ScPd5P (P4/mmm)

ScPd5P was modelled from ScPd5As (P4/mmm) by replacing As by P.

The geometry is from r2SCAN (our DFT code, 500 eV cutoff) under symmetry constraints. Values from the hybrid HSE06 (our DFT code) and PBEsol (our DFT code) follow a separate relaxation.

Computing times, on virtual CPUs of a shared Intel Xeon server
Method | k-points | One run
r2SCAN (our DFT code) | 10×10×6 | 85 s on 1 CPU
PBEsol (our DFT code) | 10×10×6 | 54 s on 1 CPU
mBEEF (VASP) | 10×10×6 | not given
r2SCAN+D3(BJ) (our DFT code) | 10×10×6 | 50 s on 1 CPU
HSE06 (our DFT code) | 8×8×5 | 83 s on 6 CPUs
HSE12s+SOC (our DFT code) | 8×8×5 | 3.1 min on 16 CPUs
PBEsol+DMFT (w2dynamics) | 10×10×6 | not given
One run is the wall time to compute the 7-atom cell from scratch, at fixed geometry with those k-points, plus any analysis of its bands, orbitals and charges, which differs between methods. DMFT's k-points and times are for primitive cells, which can have fewer atoms, and one run covers its bands and all the iterations of its loop.

The formation energy's elemental references include orthorhombic P. The resistivity is only the part that phonons cause in a perfect, ordered crystal, by the Boltzmann equation with harmonic phonons and no thermal expansion. In tests, half of 74 compounds measured 1.1 to 2 times r2SCAN's value, or 1.2 to 2.1 times PBEsol's, in part from their defects. A quarter measured more, carbides often several times as much, and a few about a third less than was computed. The mean over directions is the inverse of the mean conductivity, and is near a polycrystal's value. HSE06 tends to make a metal's bands too wide and its moments too large, so a GGA is often nearer to measurement. The density of states is a broadened average over interpolated bands, and can be 20% or more from the value at the Fermi level itself.

The crystal is tetragonal (P4/mmm). Its primitive cell in fractional coordinates:
a, b, c = 3.95, 3.95, 6.887 Å; α, β, γ = 90°, 90°, 90°
Sc 0 0 0
P 0.5 0.5 0.5
Pd 0.5 0.5 0
Pd 0 0.5 0.2944
Pd 0 0.5 0.7056
Pd 0.5 0 0.2944
Pd 0.5 0 0.7056

Formation energy (eV/atom): r2SCAN gives −0.815, HSE06 gives −0.971, PBEsol gives −0.817
Volume per atom (Å³): r2SCAN gives 15.35, HSE06 gives 15.28, PBEsol gives 15.01
Resistivity from phonons at 300 K (mean over directions), in μΩ cm: r2SCAN gives 20.0, PBEsol gives 19.5
Bulk modulus (GPa): PBEsol gives 182
Density of states at E_F (states/eV per atom): r2SCAN gives 0.25, HSE06 gives 0.18, PBEsol gives 0.24

It has no band gap in r2SCAN. It has none in HSE06 or HSE12s+SOC either. Dynamical mean-field theory (PBEsol+DMFT in w2dynamics; U = 5.1 eV and J = 0.7 eV on Pd d; a static U of 2 eV on P p) describes the paramagnet at 600 K. Such results depend on U and J, and some true Mott insulators stay metals. The paramagnet is a Fermi liquid. It has a mass enhancement of 1.0 and no large unscreened d moment.

At 0 K, r2SCAN finds no imaginary vibration in a supercell of 126 atoms.